Relaxed structures: Na3BiO4

Films of Na3BiO4 with (100) faces were cut to different thicknesses. Each has the bulk's composition, and bare surfaces. Indices refer to the conventional cell of the ordered crystal (I-42m). The in-plane lattice was held at the bulk's, and all atoms relaxed.

Na3BiO4 (I-42m), relaxed in r2SCAN:
{"group": "I-42m", "cell": {"a": 5.158, "c": 10.124}, "sites": [["Bi", "2a", 0, 0, 0], ["Na", "2b", 0, 0, 0.5], ["Na", "4d", 0, 0.5, 0.25], ["O", "8i", 0.2235, 0.2235, 0.1151]]}

The (100) surface of Na3BiO4 (I-42m), 5.2 Å film, relaxed in r2SCAN:
16
Lattice="5.159 0 0 0 10.1222 0 0 0 17.954" pbc="T T F"
O 3.384 3.511 6.858
O 1.775 6.611 6.858
Na 2.579 0 7.502
Bi 2.579 5.061 7.778
Na 5.122 2.716 7.923
Na 0.037 7.406 7.923
O 3.957 0.985 8.865
O 1.202 9.137 8.865
O 1.377 4.076 9.089
O 3.781 6.046 9.089
Na 2.542 2.345 10.031
Na 2.617 7.777 10.031
Bi 0 0 10.176
Na 0 5.061 10.452
O 0.804 1.55 11.096
O 4.355 8.572 11.096

The (100) surface of Na3BiO4 (I-42m), 5.2 Å film, relaxed in PBE:
16
Lattice="5.244 0 0 0 10.2636 0 0 0 17.954" pbc="T T F"
O 3.462 3.597 6.807
O 1.782 6.667 6.807
Na 2.622 0 7.54
Bi 2.622 5.132 7.762
Na 5.194 2.771 7.896
Na 0.05 7.492 7.896
O 4.036 1.021 8.87
O 1.208 9.243 8.87
O 1.414 4.111 9.084
O 3.83 6.153 9.084
Na 2.572 2.36 10.058
Na 2.672 7.903 10.058
Bi 0 0 10.192
Na 0 5.132 10.414
O 0.84 1.535 11.147
O 4.404 8.729 11.147

The (100) surface of Na3BiO4 (I-42m), 7.9 Å film, relaxed in r2SCAN:
24
Lattice="5.159 0 0 0 10.1222 0 0 0 20.5758" pbc="T T F"
O 3.39 3.538 6.665
O 1.769 6.584 6.665
Bi 2.579 5.061 7.634
Na 5.097 2.762 7.723
Na 0.062 7.36 7.723
Na 2.579 0 7.813
O 1.365 3.989 8.865
O 3.794 6.133 8.865
O 4.038 1.133 9.065
O 1.121 8.989 9.065
Bi 0 0 10.288
Na 2.579 2.71 10.288
Na 0 5.061 10.288
Na 2.579 7.413 10.288
O 1.121 1.133 11.511
O 4.038 8.989 11.511
O 3.794 3.989 11.711
O 1.365 6.133 11.711
Na 2.579 0 12.763
Na 0.062 2.762 12.853
Bi 2.579 5.061 12.942
Na 5.097 7.36 12.853
O 1.769 3.538 13.911
O 3.39 6.584 13.911

The (100) surface of Na3BiO4 (I-42m), 7.9 Å film, relaxed in PBE:
24
Lattice="5.244 0 0 0 10.2636 0 0 0 20.5758" pbc="T T F"
O 3.456 3.605 6.606
O 1.788 6.659 6.606
Bi 2.622 5.132 7.593
Na 5.172 2.822 7.693
Na 0.072 7.442 7.693
Na 2.622 0 7.833
O 1.391 4.047 8.839
O 3.853 6.217 8.839
O 4.113 1.156 9.052
O 1.131 9.108 9.052
Bi 0 0 10.288
Na 2.622 2.763 10.288
Na 0 5.132 10.288
Na 2.622 7.501 10.288
O 1.131 1.156 11.524
O 4.113 9.108 11.524
O 3.853 4.047 11.737
O 1.391 6.217 11.737
Na 2.622 0 12.743
Na 0.072 2.822 12.883
Na 5.172 7.442 12.883
Bi 2.622 5.132 12.983
O 1.788 3.605 13.97
O 3.456 6.659 13.97

The (100) surface of Na3BiO4 (I-42m), 10.5 Å film, relaxed in r2SCAN:
32
Lattice="5.159 0 0 0 10.1222 0 0 0 23.1977" pbc="T T F"
O 3.353 3.515 6.778
O 1.806 6.607 6.778
Bi 2.579 5.061 7.74
Na 2.579 0 7.81
Na 5.128 2.778 7.779
Na 0.031 7.344 7.779
O 4.058 1.133 9.022
O 1.35 4.036 8.991
O 3.809 6.086 8.991
O 1.101 8.989 9.022
Na 2.628 2.617 10.224
Na 2.531 7.505 10.224
Bi 0 0 10.268
Na 0 5.061 10.435
O 1.17 1.208 11.35
O 3.989 8.915 11.35
O 3.749 3.853 11.848
O 1.41 6.269 11.848
Na 2.579 0 12.762
Bi 2.579 5.061 12.93
Na 0.049 2.444 12.973
Na 5.11 7.678 12.973
O 3.929 1.025 14.207
O 1.478 3.928 14.175
O 3.681 6.194 14.175
O 1.23 9.097 14.207
Na 2.549 2.283 15.419
Na 0 5.061 15.387
Na 2.61 7.839 15.419
Bi 0 0 15.457
O 0.774 1.546 16.42
O 4.385 8.576 16.42

The (100) surface of Na3BiO4 (I-42m), 10.5 Å film, relaxed in PBE:
32
Lattice="5.244 0 0 0 10.2636 0 0 0 23.1977" pbc="T T F"
O 3.42 3.585 6.69
O 1.824 6.678 6.69
Na 5.199 2.838 7.723
Bi 2.622 5.132 7.674
Na 0.045 7.426 7.723
Na 2.622 0 7.8
O 1.377 4.088 8.937
O 3.867 6.175 8.937
O 4.13 1.157 8.983
O 1.114 9.106 8.983
Bi 0 0 10.236
Na 2.656 2.66 10.21
Na 2.588 7.603 10.21
Na 0 5.132 10.403
O 1.181 1.214 11.343
O 4.063 9.05 11.343
O 3.803 3.918 11.855
O 1.441 6.346 11.855
Na 2.622 0 12.794
Na 0.034 2.472 12.988
Bi 2.622 5.132 12.962
Na 5.21 7.792 12.988
O 1.508 3.974 14.215
O 3.736 6.289 14.215
O 3.999 1.043 14.26
O 1.245 9.22 14.26
Na 0 5.132 15.398
Bi 0 0 15.523
Na 2.577 2.294 15.475
Na 2.667 7.97 15.475
O 0.798 1.547 16.508
O 4.446 8.717 16.508

The (100) surface of Na3BiO4 (I-42m), 13.1 Å film, relaxed in r2SCAN:
40
Lattice="5.159 0 0 0 10.1222 0 0 0 25.8195" pbc="T T F"
O 3.351 3.518 6.78
O 1.808 6.604 6.78
Na 2.579 0 7.834
Na 5.12 2.776 7.778
Bi 2.579 5.061 7.751
Na 0.039 7.346 7.778
O 1.346 4.021 8.985
O 3.813 6.102 8.985
O 4.062 1.134 9.052
O 1.097 8.988 9.052
Na 2.595 2.606 10.248
Na 2.564 7.517 10.248
Bi 0 0 10.3
Na 0 5.061 10.43
O 1.177 1.153 11.435
O 3.982 8.969 11.435
O 3.726 3.855 11.794
O 1.433 6.267 11.794
Na 2.579 0 12.91
Na 0 2.504 12.91
Bi 2.579 5.061 12.91
Na 0 7.619 12.91
O 1.433 3.855 14.026
O 3.726 6.267 14.026
O 3.982 1.153 14.385
O 1.177 8.969 14.385
Na 0 5.061 15.39
Bi 0 0 15.52
Na 2.564 2.606 15.572
Na 2.595 7.517 15.572
O 1.097 1.134 16.768
O 3.813 4.021 16.834
O 1.346 6.102 16.834
O 4.062 8.988 16.768
Na 2.579 0 17.986
Na 0.039 2.776 18.042
Na 5.12 7.346 18.042
Bi 2.579 5.061 18.069
O 1.808 3.518 19.04
O 3.351 6.604 19.04

The (100) surface of Na3BiO4 (I-42m), 13.1 Å film, relaxed in PBE:
40
Lattice="5.244 0 0 0 10.2636 0 0 0 25.8195" pbc="T T F"
O 3.422 3.589 6.671
O 1.822 6.675 6.671
Na 5.192 2.835 7.704
Bi 2.622 5.132 7.661
Na 0.052 7.429 7.704
Na 2.622 0 7.807
O 1.375 4.074 8.91
O 3.869 6.19 8.91
O 4.135 1.156 8.995
O 1.109 9.107 8.995
Na 2.629 2.651 10.211
Na 2.615 7.613 10.211
Bi 0 0 10.253
Na 0 5.132 10.375
O 1.189 1.167 11.405
O 4.055 9.097 11.405
O 3.784 3.915 11.777
O 1.46 6.348 11.777
Na 2.622 0 12.91
Na 0 2.543 12.91
Bi 2.622 5.132 12.91
Na 0 7.721 12.91
O 1.46 3.915 14.042
O 3.784 6.348 14.042
O 4.055 1.167 14.415
O 1.189 9.097 14.415
Na 0 5.132 15.445
Bi 0 0 15.567
Na 2.615 2.651 15.609
Na 2.629 7.613 15.609
O 1.109 1.156 16.824
O 4.135 9.107 16.824
O 3.869 4.074 16.909
O 1.375 6.19 16.909
Na 2.622 0 18.013
Na 0.052 2.835 18.116
Na 5.192 7.429 18.116
Bi 2.622 5.132 18.159
O 1.822 3.589 19.149
O 3.422 6.675 19.149
